Relaxed structures: Fe3Al

A uniaxial stress strained Fe3Al along [111]. Positive strain is tensile. The atoms and the rest of the lattice relaxed, so that the only stress is the imposed one.

Fe3Al (Fm-3m), spin-polarized, relaxed in HISS (our DFT code) (doubtful):
{"group": "Fm-3m", "cell": {"a": 5.889}, "sites": [["Al", "4b", 0, 0, 0.5], ["Fe", "4a", 0, 0, 0], ["Fe", "8c", 0.25, 0.25, 0.25]]}

Fe3Al (Fm-3m), -1.2% uniaxial strain along [111], spin-polarized, relaxed in PBEsol (VASP):
{"group": "R-3m", "cell": {"a": 4.012, "c": 9.689}, "sites": [["Al", "3b", 0, 0, 0.5], ["Fe", "3a", 0, 0, 0], ["Fe", "6c", 0, 0, 0.2497]]}

Fe3Al (Fm-3m), -1.2% uniaxial strain along [111], spin-polarized, relaxed in LDA (our DFT code) (doubtful):
{"group": "R-3m", "cell": {"a": 3.923, "c": 9.47}, "sites": [["Al", "3b", 0, 0, 0.5], ["Fe", "3a", 0, 0, 0], ["Fe", "6c", 0, 0, 0.2495]]}

Fe3Al (Fm-3m), -1.2% uniaxial strain along [111], spin-polarized, relaxed in r2SCAN (our DFT code) (doubtful):
{"group": "R-3m", "cell": {"a": 4.108, "c": 9.905}, "sites": [["Al", "3b", 0, 0, 0.5], ["Fe", "3a", 0, 0, 0], ["Fe", "6c", 0, 0, 0.2498]]}

Fe3Al (Fm-3m), -1.2% uniaxial strain along [111], spin-polarized, relaxed in HISS (our DFT code) (doubtful):
{"group": "R-3m", "cell": {"a": 4.249, "c": 10.079}, "sites": [["Al", "3b", 0, 0, 0.5], ["Fe", "3a", 0, 0, 0], ["Fe", "6c", 0, 0, 0.2508]]}

Fe3Al (Fm-3m), -1.2% uniaxial strain along [111], spin-polarized, relaxed in HSE06 (our DFT code) (doubtful):
{"group": "R-3m", "cell": {"a": 4.18, "c": 10.067}, "sites": [["Al", "3b", 0, 0, 0.5], ["Fe", "3a", 0, 0, 0], ["Fe", "6c", 0, 0, 0.2497]]}

Fe3Al (Fm-3m), -2.4% uniaxial strain along [111], spin-polarized, relaxed in PBEsol (VASP):
{"group": "R-3m", "cell": {"a": 4.02, "c": 9.571}, "sites": [["Al", "3b", 0, 0, 0.5], ["Fe", "3a", 0, 0, 0], ["Fe", "6c", 0, 0, 0.2495]]}

Fe3Al (Fm-3m), -2.4% uniaxial strain along [111], spin-polarized, relaxed in LDA (our DFT code) (doubtful):
{"group": "R-3m", "cell": {"a": 3.933, "c": 9.355}, "sites": [["Al", "3b", 0, 0, 0.5], ["Fe", "3a", 0, 0, 0], ["Fe", "6c", 0, 0, 0.2491]]}

Fe3Al (Fm-3m), -2.4% uniaxial strain along [111], spin-polarized, relaxed in r2SCAN (our DFT code) (doubtful):
{"group": "R-3m", "cell": {"a": 4.121, "c": 9.785}, "sites": [["Al", "3b", 0, 0, 0.5], ["Fe", "3a", 0, 0, 0], ["Fe", "6c", 0, 0, 0.2495]]}

Fe3Al (Fm-3m), -2.4% uniaxial strain along [111], spin-polarized, relaxed in HISS (our DFT code) (doubtful):
{"group": "R-3m", "cell": {"a": 4.252, "c": 9.956}, "sites": [["Al", "3b", 0, 0, 0.5], ["Fe", "3a", 0, 0, 0], ["Fe", "6c", 0, 0, 0.2504]]}

Fe3Al (Fm-3m), -2.4% uniaxial strain along [111], spin-polarized, relaxed in HSE06 (our DFT code) (doubtful):
{"group": "R-3m", "cell": {"a": 4.22, "c": 9.945}, "sites": [["Al", "3b", 0, 0, 0.5], ["Fe", "3a", 0, 0, 0], ["Fe", "6c", 0, 0, 0.2502]]}

Fe3Al (Fm-3m), -3.6% uniaxial strain along [111], spin-polarized, relaxed in PBEsol (VASP):
{"group": "R-3m", "cell": {"a": 4.028, "c": 9.453}, "sites": [["Al", "3b", 0, 0, 0.5], ["Fe", "3a", 0, 0, 0], ["Fe", "6c", 0, 0, 0.2492]]}

Fe3Al (Fm-3m), -3.6% uniaxial strain along [111], spin-polarized, relaxed in LDA (our DFT code) (doubtful):
{"group": "R-3m", "cell": {"a": 3.943, "c": 9.24}, "sites": [["Al", "3b", 0, 0, 0.5], ["Fe", "3a", 0, 0, 0], ["Fe", "6c", 0, 0, 0.2488]]}

Fe3Al (Fm-3m), -3.6% uniaxial strain along [111], spin-polarized, relaxed in r2SCAN (our DFT code) (doubtful):
{"group": "R-3m", "cell": {"a": 4.131, "c": 9.665}, "sites": [["Al", "3b", 0, 0, 0.5], ["Fe", "3a", 0, 0, 0], ["Fe", "6c", 0, 0, 0.2493]]}

Fe3Al (Fm-3m), -3.6% uniaxial strain along [111], spin-polarized, relaxed in TM (VASP):
{"group": "R-3m", "cell": {"a": 4.046, "c": 9.483}, "sites": [["Al", "3b", 0, 0, 0.5], ["Fe", "3a", 0, 0, 0], ["Fe", "6c", 0, 0, 0.2497]]}

Fe3Al (Fm-3m), -3.6% uniaxial strain along [111], spin-polarized, relaxed in HISS (our DFT code) (doubtful):
{"group": "R-3m", "cell": {"a": 4.254, "c": 9.834}, "sites": [["Al", "3b", 0, 0, 0.5], ["Fe", "3a", 0, 0, 0], ["Fe", "6c", 0, 0, 0.2501]]}

Fe3Al (Fm-3m), -3.6% uniaxial strain along [111], spin-polarized, relaxed in HSE06 (our DFT code) (doubtful):
{"group": "R-3m", "cell": {"a": 4.226, "c": 9.822}, "sites": [["Al", "3b", 0, 0, 0.5], ["Fe", "3a", 0, 0, 0], ["Fe", "6c", 0, 0, 0.2497]]}

Fe3Al (Fm-3m), -3.6% uniaxial strain along [111], other dimensions held, spin-polarized, relaxed in PBEsol (VASP):
{"group": "R-3m", "cell": {"a": 4.003, "c": 9.453}, "sites": [["Al", "3b", 0, 0, 0.5], ["Fe", "3a", 0, 0, 0], ["Fe", "6c", 0, 0, 0.2493]]}

Fe3Al (Fm-3m), -3.6% uniaxial strain along [111], other dimensions held, spin-polarized, relaxed in LDA (our DFT code) (doubtful):
{"group": "R-3m", "cell": {"a": 3.913, "c": 9.24}, "sites": [["Al", "3b", 0, 0, 0.5], ["Fe", "3a", 0, 0, 0], ["Fe", "6c", 0, 0, 0.249]]}

Fe3Al (Fm-3m), -3.6% uniaxial strain along [111], other dimensions held, spin-polarized, relaxed in r2SCAN (our DFT code) (doubtful):
{"group": "R-3m", "cell": {"a": 4.093, "c": 9.665}, "sites": [["Al", "3b", 0, 0, 0.5], ["Fe", "3a", 0, 0, 0], ["Fe", "6c", 0, 0, 0.2495]]}

Fe3Al (Fm-3m), -3.6% uniaxial strain along [111], other dimensions held, spin-polarized, relaxed in HISS (our DFT code) (doubtful):
{"group": "R-3m", "cell": {"a": 4.165, "c": 9.834}, "sites": [["Al", "3b", 0, 0, 0.5], ["Fe", "3a", 0, 0, 0], ["Fe", "6c", 0, 0, 0.2502]]}

Fe3Al (Fm-3m), -3.6% uniaxial strain along [111], other dimensions held, spin-polarized, relaxed in HSE06 (our DFT code) (doubtful):
{"group": "R-3m", "cell": {"a": 4.16, "c": 9.822}, "sites": [["Al", "3b", 0, 0, 0.5], ["Fe", "3a", 0, 0, 0], ["Fe", "6c", 0, 0, 0.25]]}
